Relaxed structures: Ga2NAs

In Ga2NAs, a fraction x of the Ga atoms was replaced by In. Every composition used one cell of 8 atoms with 4 of these sites, and the atoms and the lattice relaxed.

InGaNAs (Pmm2), relaxed in PBEsol (VASP):
{"group": "Pmm2", "cell": {"a": 3.362, "b": 3.919, "c": 5.628}, "sites": [["As", "1a", 0, 0, 0.0413], ["Ga", "1b", 0, 0.5, 0.2995], ["In", "1c", 0.5, 0, 0.6731], ["N", "1d", 0.5, 0.5, 0.4862]]}
